Crystal record: Ta3NbN4 (Pm)

The starting structure is that of TaN (P6_3mc), with 1/4 of the Ta replaced by Nb in one ordered arrangement.

We optimised the atoms and lattice with plane-wave PBE in VASP, keeping the symmetry. For comparison we relaxed it with the machine-learned potential MACE-MPA-0 and r2SCAN (VASP).

Computing times, on virtual CPUs of a shared server
Method | k-points | One run
PBE (VASP) | 6×11×6 | 3.6 min on 1 CPU
r2SCAN (VASP) | 6×11×6 | 2.1 min on 6 CPUs
MACE-MPA-0 | n/a | under 1 s on 1 CPU
One run is the wall time to compute the 8-atom cell from scratch, at fixed geometry with those k-points, plus any analysis of its bands, orbitals and charges, which differs between methods.

The density of states is a broadened average over interpolated bands, and can be 20% or more from the value at the Fermi level itself. The k-mesh alone can make changes of about 3% in the density of states, so its trend here is hardly resolved.

Formation energy (eV/atom): PBE gives −0.807, MACE-MPA-0 gives −0.872
Bulk modulus (GPa): PBE gives 219, MACE-MPA-0 gives 229
Density of states within 0.4 eV of E_F (states/eV per atom): PBE gives 0.32, r2SCAN gives 0.27
Shear modulus (GPa): PBE gives 69, MACE-MPA-0 gives 46

At 0 K, PBE finds no imaginary vibration at the zone centre.

The crystal is monoclinic (Pm). Its primitive cell in extended XYZ format, in Å:
8
Lattice="5.657 0 0.0364 0 3.2044 0 0.0383 0 5.749" pbc="T T T"
N 3.792 1.602 4.429
N 0.911 1.602 1.322
N 3.359 0 1.988
N 0.586 0 3.791
Nb 5.38 0 1.896
Ta 0.16 1.602 5.111
Ta 2.938 1.602 0.66
Ta 2.601 0 3.924